Relaxed structures: MnBi2S2Te2

In a sheet of MnBi2S2Te2, every Mn atom was replaced by Cr or Ni. Each began in the structure of MnBi2S2Te2, and the atoms and the in-plane lattice relaxed within its symmetry.

A sheet of MnBi2S2Te2, spin-polarized, relaxed in PBE (VASP):
7
Lattice="4.1391 0 0 -2.0695 3.5846 0 0 0 23.2385" pbc="T T F"
S 0 0 6.506
Bi 0 2.39 7.865
Te 2.07 1.195 10.113
Mn 0 0 11.757
S 0 2.39 12.992
Bi 2.07 1.195 14.897
Te 0 0 16.744

A sheet of CrBi2S2Te2, spin-polarized, relaxed in PBE (VASP):
7
Lattice="4.1251 0 0 -2.0626 3.5725 0 0 0 23.1857" pbc="T T F"
S 0 0 6.518
Bi 0 2.382 7.87
Te 2.063 1.191 10.187
Cr 0 0 11.743
S 0 2.382 12.874
Bi 2.063 1.191 14.819
Te 0 0 16.673

A sheet of NiBi2S2Te2, spin-polarized, unstable to distortion according to a learned potential, relaxed in PBE (VASP):
7
Lattice="4.0716 0 0 -2.0358 3.5261 0 0 0 23.1953" pbc="T T F"
S 0 0 6.618
Bi 0 2.351 8.015
Te 2.036 1.175 10.329
Ni 0 0 11.681
S 0 2.351 12.817
Bi 2.036 1.175 14.687
Te 0 0 16.569
